Relaxed structures: AuGaAl

Biaxial strain was applied to AuGaAl in the (001) plane. Positive strain is tensile. The atoms and the rest of the lattice relaxed, so that the only stress is the imposed one.

AuGaAl (F-43m), +1.5% biaxial strain in the (001) plane, relaxed in PBEsol (Quantum ESPRESSO):
{"group": "I-4m2", "cell": {"a": 4.322, "c": 5.895}, "sites": [["Al", "2c", 0, 0.5, 0.25], ["Au", "2a", 0, 0, 0], ["Ga", "2d", 0, 0.5, 0.75]]}

AuGaAl (F-43m), +3% biaxial strain in the (001) plane, relaxed in PBEsol (Quantum ESPRESSO):
{"group": "I-4m2", "cell": {"a": 4.386, "c": 5.785}, "sites": [["Al", "2d", 0, 0.5, 0.75], ["Au", "2a", 0, 0, 0], ["Ga", "2c", 0, 0.5, 0.25]]}

AuGaAl (F-43m), +4.5% biaxial strain in the (001) plane, relaxed in PBEsol (Quantum ESPRESSO):
{"group": "I-4m2", "cell": {"a": 4.45, "c": 5.678}, "sites": [["Al", "2d", 0, 0.5, 0.75], ["Au", "2a", 0, 0, 0], ["Ga", "2c", 0, 0.5, 0.25]]}

AuGaAl (F-43m), +4.5% biaxial strain in the (001) plane, other dimensions held, relaxed in PBEsol (Quantum ESPRESSO):
{"group": "I-4m2", "cell": {"a": 4.45, "c": 6.022}, "sites": [["Al", "2d", 0, 0.5, 0.75], ["Au", "2a", 0, 0, 0], ["Ga", "2c", 0, 0.5, 0.25]]}
